Computed properties of CaInGaF6 (P312)

The starting structure is a calculated one from the Alexandria database (agm005097131).

PBEsol: plane-wave DFT (our DFT code), gave the structure
SevenNet-0: machine-learned potential, relaxed for itself
AM05: plane-wave DFT (VASP), at the PBEsol geometry

Computing times, on virtual CPUs of a shared AMD EPYC server
Method | k-points | One run
PBEsol (our DFT code) | 6×6×5 | 24 s on 1 CPU
AM05 (VASP) | 6×6×5 | not given
r2SCAN (VASP) | 6×6×5 | not given
mBEEF (VASP) | 6×6×5 | not given
HSE06 (our DFT code) | 2×2×2 | 23 s on 1 CPU
DD-r2SCANH (VASP) | 3×3×3 | not given
SevenNet-0 | n/a | under 1 s on 1 CPU
One run is the wall time to compute the 9-atom cell from scratch, at fixed geometry with those k-points, plus any analysis of its bands, orbitals and charges, which differs between methods. One run of DD-r2SCANH (VASP) leaves out the run for its permittivity. Semilocal runs correct the energies, forces and stresses of HSE06 (our DFT code) for a coarse k-mesh, and a single run's time leaves them out.

Formation energy (eV/atom): PBEsol gives −2.823, SevenNet-0 gives −2.815
Bulk modulus (GPa): PBEsol gives 33, SevenNet-0 gives 31
Mean electronic permittivity: AM05 gives 2.49
Shear modulus (GPa): PBEsol gives 10, SevenNet-0 gives 11

At 0 K, PBEsol finds no imaginary vibration at the zone centre.

The crystal is trigonal (P312). Its primitive cell in extended XYZ format, in Å:
9
Lattice="5.6591 0 0 -2.8296 4.901 0 0 0 5.6062" pbc="T T T"
F 1.952 0.317 4.53
F 4.409 1.532 4.53
F 2.128 3.052 4.53
F 3.532 3.052 1.076
F 3.707 0.317 1.076
F 1.25 1.532 1.076
Ca 0 0 0
Ga 2.83 1.634 0
In 0 3.267 2.803

Ca has 6 F at 2.25 Å; In has 6 F at 2.75 Å; Ga has 6 F at 1.91 Å.